Computed properties of In3AuP4 (Pmmm)

This crystal was built from In3AlSb4 (Pmmm; itself made from InSb by substitution) by replacing Sb by P, then replacing Al by Au.

How was it computed?
PBEsol: plane-wave DFT (VASP), gave the structure
PET-MAD-S 1.6: machine-learned potential, relaxed for itself

Computing times, on virtual CPUs of a shared server
Method | k-points | One run
PBEsol (VASP) | 11×11×4 | 4.3 min on 6 CPUs
SCAN (VASP) | 11×11×4 | 14 min on 4 CPUs
PET-MAD-S 1.6 | n/a | under 1 s on 1 CPU
One run is the wall time to compute the 8-atom cell from scratch, at fixed geometry with those k-points, plus any analysis of its bands, orbitals and charges, which differs between methods.

A machine-learned potential finds that this structure, once disturbed, distorts and gains at least 263 meV per atom. The density of states is a broadened average over interpolated bands, and can be 20% or more from the value at the Fermi level itself. The formation energy's elemental references include orthorhombic P.

Where are the atoms?
The crystal is orthorhombic (Pmmm). Its primitive cell in extended XYZ format, in Å:
8
Lattice="3.7665 0 0 0 3.8377 0 0 0 11.2323" pbc="T T T"
Au 0 0 0
In 0 1.919 3.053
In 0 0 5.616
In 0 1.919 8.179
P 1.883 0 1.764
P 1.883 1.919 5.616
P 1.883 0 9.469
P 1.883 1.919 0

What does the calculation predict?
Property | Method and value
Formation energy (eV/atom) | PBEsol gives 0.216, PET-MAD-S 1.6 gives 0.283
Volume per atom (Å³) | PBEsol gives 20.30, PET-MAD-S 1.6 gives 20.78
Density of states at E_F (states/eV per atom) | PBEsol gives 0.37

It has no band gap in PBEsol. Local-orbital RPBE in the program SIESTA disagrees on the volume per atom, giving 22.69 Å³.

What is known of its stability?
At 0 K, PET-MAD-S 1.6 finds it unstable, with imaginary vibration at the zone centre (down to 226i cm⁻¹). In PBEsol it is unstable against its elements.